Relaxed structures: In5Ga2P7

In In5Ga2P7, every P atom was replaced by N, As or Sb. Each began in the structure of In5Ga2P7, and the atoms and the lattice relaxed within its symmetry.

In5Ga2P7 (R3m), relaxed in PBEsol:
{"group": "R3m", "cell": {"a": 4.068, "c": 69.968}, "sites": [["Ga", "3a", 0, 0, 0.141], ["Ga", "3a", 0, 0, 0.4306], ["In", "3a", 0, 0, 0.0016], ["In", "3a", 0, 0, 0.2858], ["In", "3a", 0, 0, 0.57], ["In", "3a", 0, 0, 0.7174], ["In", "3a", 0, 0, 0.8542], ["P", "3a", 0, 0, 0.0378], ["P", "3a", 0, 0, 0.1747], ["P", "3a", 0, 0, 0.322], ["P", "3a", 0, 0, 0.4643], ["P", "3a", 0, 0, 0.6062], ["P", "3a", 0, 0, 0.7539], ["P", "3a", 0, 0, 0.8904]]}

In5Ga2P7 (R3m), relaxed in r2SCAN+D4:
{"group": "R3m", "cell": {"a": 4.07, "c": 70.059}, "sites": [["Ga", "3a", 0, 0, 0.141], ["Ga", "3a", 0, 0, 0.4307], ["In", "3a", 0, 0, 0.0016], ["In", "3a", 0, 0, 0.2858], ["In", "3a", 0, 0, 0.5699], ["In", "3a", 0, 0, 0.7175], ["In", "3a", 0, 0, 0.8541], ["P", "3a", 0, 0, 0.0379], ["P", "3a", 0, 0, 0.1746], ["P", "3a", 0, 0, 0.322], ["P", "3a", 0, 0, 0.4643], ["P", "3a", 0, 0, 0.6062], ["P", "3a", 0, 0, 0.7539], ["P", "3a", 0, 0, 0.8903]]}

In5Ga2P7 (R3m), relaxed in PBE0:
{"group": "R3m", "cell": {"a": 4.08, "c": 70.211}, "sites": [["Ga", "3a", 0, 0, 0.1411], ["Ga", "3a", 0, 0, 0.4306], ["In", "3a", 0, 0, 0.0015], ["In", "3a", 0, 0, 0.2858], ["In", "3a", 0, 0, 0.57], ["In", "3a", 0, 0, 0.7173], ["In", "3a", 0, 0, 0.8542], ["P", "3a", 0, 0, 0.0378], ["P", "3a", 0, 0, 0.1748], ["P", "3a", 0, 0, 0.322], ["P", "3a", 0, 0, 0.4644], ["P", "3a", 0, 0, 0.6062], ["P", "3a", 0, 0, 0.7537], ["P", "3a", 0, 0, 0.8905]]}

In5Ga2N7 (R3m), relaxed in r2SCAN:
{"group": "R3m", "cell": {"a": 3.432, "c": 59.24}, "sites": [["Ga", "3a", 0, 0, 0.5684], ["Ga", "3a", 0, 0, 0.8592], ["In", "3a", 0, 0, 0.1469], ["In", "3a", 0, 0, 0.2815], ["In", "3a", 0, 0, 0.4306], ["In", "3a", 0, 0, 0.7142], ["In", "3a", 0, 0, 0.9979], ["N", "3a", 0, 0, 0.1106], ["N", "3a", 0, 0, 0.2448], ["N", "3a", 0, 0, 0.3942], ["N", "3a", 0, 0, 0.5356], ["N", "3a", 0, 0, 0.6779], ["N", "3a", 0, 0, 0.8267], ["N", "3a", 0, 0, 0.9616]]}

In5Ga2N7 (R3m), relaxed in PBEsol:
{"group": "R3m", "cell": {"a": 3.426, "c": 59.129}, "sites": [["Ga", "3a", 0, 0, 0.1408], ["Ga", "3a", 0, 0, 0.4315], ["In", "3a", 0, 0, 0.0021], ["In", "3a", 0, 0, 0.2858], ["In", "3a", 0, 0, 0.5695], ["In", "3a", 0, 0, 0.7184], ["In", "3a", 0, 0, 0.8532], ["N", "3a", 0, 0, 0.0384], ["N", "3a", 0, 0, 0.1734], ["N", "3a", 0, 0, 0.3221], ["N", "3a", 0, 0, 0.4644], ["N", "3a", 0, 0, 0.6058], ["N", "3a", 0, 0, 0.7552], ["N", "3a", 0, 0, 0.8895]]}

In5Ga2As7 (R3m), relaxed in r2SCAN:
{"group": "R3m", "cell": {"a": 4.232, "c": 72.739}, "sites": [["As", "3a", 0, 0, 0.0377], ["As", "3a", 0, 0, 0.1749], ["As", "3a", 0, 0, 0.322], ["As", "3a", 0, 0, 0.4643], ["As", "3a", 0, 0, 0.6063], ["As", "3a", 0, 0, 0.7536], ["As", "3a", 0, 0, 0.8906], ["Ga", "3a", 0, 0, 0.1412], ["Ga", "3a", 0, 0, 0.4305], ["In", "3a", 0, 0, 0.0015], ["In", "3a", 0, 0, 0.2858], ["In", "3a", 0, 0, 0.57], ["In", "3a", 0, 0, 0.7172], ["In", "3a", 0, 0, 0.8543]]}

In5Ga2As7 (R3m), relaxed in PBEsol:
{"group": "R3m", "cell": {"a": 4.22, "c": 72.494}, "sites": [["As", "3a", 0, 0, 0.1094], ["As", "3a", 0, 0, 0.2463], ["As", "3a", 0, 0, 0.3937], ["As", "3a", 0, 0, 0.5357], ["As", "3a", 0, 0, 0.678], ["As", "3a", 0, 0, 0.8251], ["As", "3a", 0, 0, 0.9623], ["Ga", "3a", 0, 0, 0.5696], ["Ga", "3a", 0, 0, 0.8589], ["In", "3a", 0, 0, 0.1457], ["In", "3a", 0, 0, 0.2827], ["In", "3a", 0, 0, 0.43], ["In", "3a", 0, 0, 0.7142], ["In", "3a", 0, 0, 0.9985]]}

In5Ga2As7 (R3m), relaxed in PBE0:
{"group": "R3m", "cell": {"a": 4.228, "c": 72.71}, "sites": [["As", "3a", 0, 0, 0.0376], ["As", "3a", 0, 0, 0.1751], ["As", "3a", 0, 0, 0.322], ["As", "3a", 0, 0, 0.4644], ["As", "3a", 0, 0, 0.6063], ["As", "3a", 0, 0, 0.7535], ["As", "3a", 0, 0, 0.8906], ["Ga", "3a", 0, 0, 0.1413], ["Ga", "3a", 0, 0, 0.4304], ["In", "3a", 0, 0, 0.0014], ["In", "3a", 0, 0, 0.2858], ["In", "3a", 0, 0, 0.5701], ["In", "3a", 0, 0, 0.7171], ["In", "3a", 0, 0, 0.8544]]}

In5Ga2Sb7 (R3m), relaxed in r2SCAN:
{"group": "R3m", "cell": {"a": 4.553, "c": 78.174}, "sites": [["Ga", "3a", 0, 0, 0.5698], ["Ga", "3a", 0, 0, 0.8588], ["In", "3a", 0, 0, 0.1454], ["In", "3a", 0, 0, 0.283], ["In", "3a", 0, 0, 0.4298], ["In", "3a", 0, 0, 0.7142], ["In", "3a", 0, 0, 0.9986], ["Sb", "3a", 0, 0, 0.1092], ["Sb", "3a", 0, 0, 0.2467], ["Sb", "3a", 0, 0, 0.3936], ["Sb", "3a", 0, 0, 0.5357], ["Sb", "3a", 0, 0, 0.678], ["Sb", "3a", 0, 0, 0.8247], ["Sb", "3a", 0, 0, 0.9624]]}

In5Ga2Sb7 (R3m), relaxed in r2SCAN+D4:
{"group": "R3m", "cell": {"a": 4.535, "c": 77.876}, "sites": [["Ga", "3a", 0, 0, 0.5698], ["Ga", "3a", 0, 0, 0.8589], ["In", "3a", 0, 0, 0.1455], ["In", "3a", 0, 0, 0.2829], ["In", "3a", 0, 0, 0.4298], ["In", "3a", 0, 0, 0.7142], ["In", "3a", 0, 0, 0.9986], ["Sb", "3a", 0, 0, 0.1092], ["Sb", "3a", 0, 0, 0.2466], ["Sb", "3a", 0, 0, 0.3936], ["Sb", "3a", 0, 0, 0.5357], ["Sb", "3a", 0, 0, 0.678], ["Sb", "3a", 0, 0, 0.8248], ["Sb", "3a", 0, 0, 0.9624]]}

In5Ga2As7 (R3m), held on the lattice of In5Ga2P7, relaxed in r2SCAN:
{"group": "R3m", "cell": {"a": 4.085, "c": 70.285}, "sites": [["As", "3a", 0, 0, 0.1097], ["As", "3a", 0, 0, 0.246], ["As", "3a", 0, 0, 0.3938], ["As", "3a", 0, 0, 0.5356], ["As", "3a", 0, 0, 0.678], ["As", "3a", 0, 0, 0.8255], ["As", "3a", 0, 0, 0.9621], ["Ga", "3a", 0, 0, 0.5696], ["Ga", "3a", 0, 0, 0.8592], ["In", "3a", 0, 0, 0.1458], ["In", "3a", 0, 0, 0.2824], ["In", "3a", 0, 0, 0.43], ["In", "3a", 0, 0, 0.7141], ["In", "3a", 0, 0, 0.9983]]}

In5Ga2As7 (R3m), held on the lattice of In5Ga2P7, relaxed in PBEsol:
{"group": "R3m", "cell": {"a": 4.068, "c": 69.968}, "sites": [["As", "3a", 0, 0, 0.1097], ["As", "3a", 0, 0, 0.2459], ["As", "3a", 0, 0, 0.3938], ["As", "3a", 0, 0, 0.5356], ["As", "3a", 0, 0, 0.6779], ["As", "3a", 0, 0, 0.8255], ["As", "3a", 0, 0, 0.9621], ["Ga", "3a", 0, 0, 0.5697], ["Ga", "3a", 0, 0, 0.8594], ["In", "3a", 0, 0, 0.1458], ["In", "3a", 0, 0, 0.2823], ["In", "3a", 0, 0, 0.43], ["In", "3a", 0, 0, 0.7141], ["In", "3a", 0, 0, 0.9982]]}
